Relaxed structures: Ti3GaC

Biaxial strain was applied to Ti3GaC in the (001) plane. Positive strain is tensile. Indices refer to the conventional cell of the ordered crystal (Pm-3m). The atoms and the rest of the lattice relaxed, so that the only stress is the imposed one.

Ti3GaC (Pm-3m), relaxed in PBEsol (our DFT code):
{"group": "Pm-3m", "cell": {"a": 4.118}, "sites": [["C", "1b", 0.5, 0.5, 0.5], ["Ga", "1a", 0, 0, 0], ["Ti", "3c", 0, 0.5, 0.5]]}

Ti3GaC (Pm-3m), relaxed in r2SCAN+SOC (our DFT code):
{"group": "Pm-3m", "cell": {"a": 4.146}, "sites": [["C", "1b", 0.5, 0.5, 0.5], ["Ga", "1a", 0, 0, 0], ["Ti", "3c", 0, 0.5, 0.5]]}

Ti3GaC (Pm-3m), relaxed in r2SCAN-L (VASP):
{"group": "Pm-3m", "cell": {"a": 4.148}, "sites": [["C", "1b", 0.5, 0.5, 0.5], ["Ga", "1a", 0, 0, 0], ["Ti", "3c", 0, 0.5, 0.5]]}

Ti3GaC (Pm-3m), relaxed in HSE06 (our DFT code):
{"group": "Pm-3m", "cell": {"a": 4.128}, "sites": [["C", "1b", 0.5, 0.5, 0.5], ["Ga", "1a", 0, 0, 0], ["Ti", "3c", 0, 0.5, 0.5]]}

Ti3GaC (Pm-3m), relaxed in HSEsol+SOC (our DFT code):
{"group": "Pm-3m", "cell": {"a": 4.099}, "sites": [["C", "1b", 0.5, 0.5, 0.5], ["Ga", "1a", 0, 0, 0], ["Ti", "3c", 0, 0.5, 0.5]]}

Ti3GaC (Pm-3m), relaxed in vdW-DF (SIESTA):
{"group": "Pm-3m", "cell": {"a": 4.214}, "sites": [["C", "1b", 0.5, 0.5, 0.5], ["Ga", "1a", 0, 0, 0], ["Ti", "3c", 0, 0.5, 0.5]]}

Ti3GaC (Pm-3m), -3% biaxial strain in the (001) plane, relaxed in r2SCAN (our DFT code):
{"group": "P4/mmm", "cell": {"a": 4.022, "c": 4.202}, "sites": [["C", "1d", 0.5, 0.5, 0.5], ["Ga", "1a", 0, 0, 0], ["Ti", "1c", 0.5, 0.5, 0], ["Ti", "2e", 0, 0.5, 0.5]]}

Ti3GaC (Pm-3m), -3% biaxial strain in the (001) plane, relaxed in PBEsol (our DFT code):
{"group": "P4/mmm", "cell": {"a": 3.994, "c": 4.17}, "sites": [["C", "1d", 0.5, 0.5, 0.5], ["Ga", "1a", 0, 0, 0], ["Ti", "1c", 0.5, 0.5, 0], ["Ti", "2e", 0, 0.5, 0.5]]}

Ti3GaC (Pm-3m), -3% biaxial strain in the (001) plane, relaxed in r2SCAN+SOC (our DFT code):
{"group": "P4/mmm", "cell": {"a": 4.021, "c": 4.2}, "sites": [["C", "1d", 0.5, 0.5, 0.5], ["Ga", "1a", 0, 0, 0], ["Ti", "1c", 0.5, 0.5, 0], ["Ti", "2e", 0, 0.5, 0.5]]}

Ti3GaC (Pm-3m), -3% biaxial strain in the (001) plane, relaxed in r2SCAN-L (VASP):
{"group": "P4/mmm", "cell": {"a": 4.024, "c": 4.208}, "sites": [["C", "1d", 0.5, 0.5, 0.5], ["Ga", "1a", 0, 0, 0], ["Ti", "1c", 0.5, 0.5, 0], ["Ti", "2e", 0, 0.5, 0.5]]}

Ti3GaC (Pm-3m), -3% biaxial strain in the (001) plane, relaxed in HSE06 (our DFT code):
{"group": "P4/mmm", "cell": {"a": 4.005, "c": 4.185}, "sites": [["C", "1d", 0.5, 0.5, 0.5], ["Ga", "1a", 0, 0, 0], ["Ti", "1c", 0.5, 0.5, 0], ["Ti", "2e", 0, 0.5, 0.5]]}

Ti3GaC (Pm-3m), -3% biaxial strain in the (001) plane, relaxed in HSEsol+SOC (our DFT code):
{"group": "P4/mmm", "cell": {"a": 3.976, "c": 4.153}, "sites": [["C", "1d", 0.5, 0.5, 0.5], ["Ga", "1a", 0, 0, 0], ["Ti", "1c", 0.5, 0.5, 0], ["Ti", "2e", 0, 0.5, 0.5]]}

Ti3GaC (Pm-3m), -3% biaxial strain in the (001) plane, relaxed in vdW-DF (SIESTA):
{"group": "P4/mmm", "cell": {"a": 4.088, "c": 4.272}, "sites": [["C", "1d", 0.5, 0.5, 0.5], ["Ga", "1a", 0, 0, 0], ["Ti", "1c", 0.5, 0.5, 0], ["Ti", "2e", 0, 0.5, 0.5]]}

Ti3GaC (Pm-3m), -1.5% biaxial strain in the (001) plane, relaxed in r2SCAN (our DFT code):
{"group": "P4/mmm", "cell": {"a": 4.084, "c": 4.173}, "sites": [["C", "1d", 0.5, 0.5, 0.5], ["Ga", "1a", 0, 0, 0], ["Ti", "1c", 0.5, 0.5, 0], ["Ti", "2e", 0, 0.5, 0.5]]}

Ti3GaC (Pm-3m), -1.5% biaxial strain in the (001) plane, relaxed in PBEsol (our DFT code):
{"group": "P4/mmm", "cell": {"a": 4.056, "c": 4.143}, "sites": [["C", "1d", 0.5, 0.5, 0.5], ["Ga", "1a", 0, 0, 0], ["Ti", "1c", 0.5, 0.5, 0], ["Ti", "2e", 0, 0.5, 0.5]]}

Ti3GaC (Pm-3m), -1.5% biaxial strain in the (001) plane, relaxed in r2SCAN+SOC (our DFT code):
{"group": "P4/mmm", "cell": {"a": 4.084, "c": 4.172}, "sites": [["C", "1d", 0.5, 0.5, 0.5], ["Ga", "1a", 0, 0, 0], ["Ti", "1c", 0.5, 0.5, 0], ["Ti", "2e", 0, 0.5, 0.5]]}

Ti3GaC (Pm-3m), -1.5% biaxial strain in the (001) plane, relaxed in r2SCAN-L (VASP):
{"group": "P4/mmm", "cell": {"a": 4.086, "c": 4.177}, "sites": [["C", "1d", 0.5, 0.5, 0.5], ["Ga", "1a", 0, 0, 0], ["Ti", "1c", 0.5, 0.5, 0], ["Ti", "2e", 0, 0.5, 0.5]]}

Ti3GaC (Pm-3m), -1.5% biaxial strain in the (001) plane, relaxed in HSE06 (our DFT code):
{"group": "P4/mmm", "cell": {"a": 4.066, "c": 4.156}, "sites": [["C", "1d", 0.5, 0.5, 0.5], ["Ga", "1a", 0, 0, 0], ["Ti", "1c", 0.5, 0.5, 0], ["Ti", "2e", 0, 0.5, 0.5]]}

Ti3GaC (Pm-3m), -1.5% biaxial strain in the (001) plane, relaxed in HSEsol+SOC (our DFT code):
{"group": "P4/mmm", "cell": {"a": 4.038, "c": 4.125}, "sites": [["C", "1d", 0.5, 0.5, 0.5], ["Ga", "1a", 0, 0, 0], ["Ti", "1c", 0.5, 0.5, 0], ["Ti", "2e", 0, 0.5, 0.5]]}

Ti3GaC (Pm-3m), -1.5% biaxial strain in the (001) plane, relaxed in vdW-DF (SIESTA):
{"group": "P4/mmm", "cell": {"a": 4.151, "c": 4.241}, "sites": [["C", "1d", 0.5, 0.5, 0.5], ["Ga", "1a", 0, 0, 0], ["Ti", "1c", 0.5, 0.5, 0], ["Ti", "2e", 0, 0.5, 0.5]]}

Ti3GaC (Pm-3m), +1.5% biaxial strain in the (001) plane, relaxed in r2SCAN (our DFT code):
{"group": "P4/mmm", "cell": {"a": 4.208, "c": 4.121}, "sites": [["C", "1d", 0.5, 0.5, 0.5], ["Ga", "1a", 0, 0, 0], ["Ti", "1c", 0.5, 0.5, 0], ["Ti", "2e", 0, 0.5, 0.5]]}

Ti3GaC (Pm-3m), +1.5% biaxial strain in the (001) plane, relaxed in PBEsol (our DFT code):
{"group": "P4/mmm", "cell": {"a": 4.179, "c": 4.094}, "sites": [["C", "1d", 0.5, 0.5, 0.5], ["Ga", "1a", 0, 0, 0], ["Ti", "1c", 0.5, 0.5, 0], ["Ti", "2e", 0, 0.5, 0.5]]}

Ti3GaC (Pm-3m), +1.5% biaxial strain in the (001) plane, relaxed in r2SCAN+SOC (our DFT code):
{"group": "P4/mmm", "cell": {"a": 4.208, "c": 4.121}, "sites": [["C", "1d", 0.5, 0.5, 0.5], ["Ga", "1a", 0, 0, 0], ["Ti", "1c", 0.5, 0.5, 0], ["Ti", "2e", 0, 0.5, 0.5]]}

Ti3GaC (Pm-3m), +1.5% biaxial strain in the (001) plane, relaxed in r2SCAN-L (VASP):
{"group": "P4/mmm", "cell": {"a": 4.21, "c": 4.124}, "sites": [["C", "1d", 0.5, 0.5, 0.5], ["Ga", "1a", 0, 0, 0], ["Ti", "1c", 0.5, 0.5, 0], ["Ti", "2e", 0, 0.5, 0.5]]}

Ti3GaC (Pm-3m), +1.5% biaxial strain in the (001) plane, relaxed in HSE06 (our DFT code):
{"group": "P4/mmm", "cell": {"a": 4.19, "c": 4.103}, "sites": [["C", "1d", 0.5, 0.5, 0.5], ["Ga", "1a", 0, 0, 0], ["Ti", "1c", 0.5, 0.5, 0], ["Ti", "2e", 0, 0.5, 0.5]]}

Ti3GaC (Pm-3m), +1.5% biaxial strain in the (001) plane, relaxed in HSEsol+SOC (our DFT code):
{"group": "P4/mmm", "cell": {"a": 4.16, "c": 4.074}, "sites": [["C", "1d", 0.5, 0.5, 0.5], ["Ga", "1a", 0, 0, 0], ["Ti", "1c", 0.5, 0.5, 0], ["Ti", "2e", 0, 0.5, 0.5]]}

Ti3GaC (Pm-3m), +1.5% biaxial strain in the (001) plane, relaxed in vdW-DF (SIESTA):
{"group": "P4/mmm", "cell": {"a": 4.277, "c": 4.187}, "sites": [["C", "1d", 0.5, 0.5, 0.5], ["Ga", "1a", 0, 0, 0], ["Ti", "1c", 0.5, 0.5, 0], ["Ti", "2e", 0, 0.5, 0.5]]}

Ti3GaC (Pm-3m), +3% biaxial strain in the (001) plane, relaxed in r2SCAN (our DFT code):
{"group": "P4/mmm", "cell": {"a": 4.27, "c": 4.098}, "sites": [["C", "1d", 0.5, 0.5, 0.5], ["Ga", "1a", 0, 0, 0], ["Ti", "1c", 0.5, 0.5, 0], ["Ti", "2e", 0, 0.5, 0.5]]}

Ti3GaC (Pm-3m), +3% biaxial strain in the (001) plane, relaxed in PBEsol (our DFT code):
{"group": "P4/mmm", "cell": {"a": 4.241, "c": 4.072}, "sites": [["C", "1d", 0.5, 0.5, 0.5], ["Ga", "1a", 0, 0, 0], ["Ti", "1c", 0.5, 0.5, 0], ["Ti", "2e", 0, 0.5, 0.5]]}

Ti3GaC (Pm-3m), +3% biaxial strain in the (001) plane, relaxed in r2SCAN+SOC (our DFT code):
{"group": "P4/mmm", "cell": {"a": 4.27, "c": 4.098}, "sites": [["C", "1d", 0.5, 0.5, 0.5], ["Ga", "1a", 0, 0, 0], ["Ti", "1c", 0.5, 0.5, 0], ["Ti", "2e", 0, 0.5, 0.5]]}

Ti3GaC (Pm-3m), +3% biaxial strain in the (001) plane, relaxed in r2SCAN-L (VASP):
{"group": "P4/mmm", "cell": {"a": 4.272, "c": 4.1}, "sites": [["C", "1d", 0.5, 0.5, 0.5], ["Ga", "1a", 0, 0, 0], ["Ti", "1c", 0.5, 0.5, 0], ["Ti", "2e", 0, 0.5, 0.5]]}

Ti3GaC (Pm-3m), +3% biaxial strain in the (001) plane, relaxed in HSE06 (our DFT code):
{"group": "P4/mmm", "cell": {"a": 4.252, "c": 4.078}, "sites": [["C", "1d", 0.5, 0.5, 0.5], ["Ga", "1a", 0, 0, 0], ["Ti", "1c", 0.5, 0.5, 0], ["Ti", "2e", 0, 0.5, 0.5]]}

Ti3GaC (Pm-3m), +3% biaxial strain in the (001) plane, relaxed in HSEsol+SOC (our DFT code):
{"group": "P4/mmm", "cell": {"a": 4.222, "c": 4.051}, "sites": [["C", "1d", 0.5, 0.5, 0.5], ["Ga", "1a", 0, 0, 0], ["Ti", "1c", 0.5, 0.5, 0], ["Ti", "2e", 0, 0.5, 0.5]]}

Ti3GaC (Pm-3m), +3% biaxial strain in the (001) plane, relaxed in vdW-DF (SIESTA):
{"group": "P4/mmm", "cell": {"a": 4.341, "c": 4.16}, "sites": [["C", "1d", 0.5, 0.5, 0.5], ["Ga", "1a", 0, 0, 0], ["Ti", "1c", 0.5, 0.5, 0], ["Ti", "2e", 0, 0.5, 0.5]]}

Ti3GaC (Pm-3m), +3% biaxial strain in the (001) plane, other dimensions held, relaxed in r2SCAN (our DFT code):
{"group": "P4/mmm", "cell": {"a": 4.27, "c": 4.146}, "sites": [["C", "1d", 0.5, 0.5, 0.5], ["Ga", "1a", 0, 0, 0], ["Ti", "1c", 0.5, 0.5, 0], ["Ti", "2e", 0, 0.5, 0.5]]}

Ti3GaC (Pm-3m), +3% biaxial strain in the (001) plane, other dimensions held, relaxed in PBEsol (our DFT code):
{"group": "P4/mmm", "cell": {"a": 4.241, "c": 4.118}, "sites": [["C", "1d", 0.5, 0.5, 0.5], ["Ga", "1a", 0, 0, 0], ["Ti", "1c", 0.5, 0.5, 0], ["Ti", "2e", 0, 0.5, 0.5]]}

Ti3GaC (Pm-3m), +3% biaxial strain in the (001) plane, other dimensions held, relaxed in r2SCAN+SOC (our DFT code):
{"group": "P4/mmm", "cell": {"a": 4.27, "c": 4.146}, "sites": [["C", "1d", 0.5, 0.5, 0.5], ["Ga", "1a", 0, 0, 0], ["Ti", "1c", 0.5, 0.5, 0], ["Ti", "2e", 0, 0.5, 0.5]]}

Ti3GaC (Pm-3m), +3% biaxial strain in the (001) plane, other dimensions held, relaxed in r2SCAN-L (VASP):
{"group": "P4/mmm", "cell": {"a": 4.272, "c": 4.148}, "sites": [["C", "1d", 0.5, 0.5, 0.5], ["Ga", "1a", 0, 0, 0], ["Ti", "1c", 0.5, 0.5, 0], ["Ti", "2e", 0, 0.5, 0.5]]}

Ti3GaC (Pm-3m), +3% biaxial strain in the (001) plane, other dimensions held, relaxed in HSE06 (our DFT code):
{"group": "P4/mmm", "cell": {"a": 4.252, "c": 4.128}, "sites": [["C", "1d", 0.5, 0.5, 0.5], ["Ga", "1a", 0, 0, 0], ["Ti", "1c", 0.5, 0.5, 0], ["Ti", "2e", 0, 0.5, 0.5]]}

Ti3GaC (Pm-3m), +3% biaxial strain in the (001) plane, other dimensions held, relaxed in HSEsol+SOC (our DFT code):
{"group": "P4/mmm", "cell": {"a": 4.222, "c": 4.099}, "sites": [["C", "1d", 0.5, 0.5, 0.5], ["Ga", "1a", 0, 0, 0], ["Ti", "1c", 0.5, 0.5, 0], ["Ti", "2e", 0, 0.5, 0.5]]}

Ti3GaC (Pm-3m), +3% biaxial strain in the (001) plane, other dimensions held, relaxed in vdW-DF (SIESTA):
{"group": "P4/mmm", "cell": {"a": 4.341, "c": 4.214}, "sites": [["C", "1d", 0.5, 0.5, 0.5], ["Ga", "1a", 0, 0, 0], ["Ti", "1c", 0.5, 0.5, 0], ["Ti", "2e", 0, 0.5, 0.5]]}
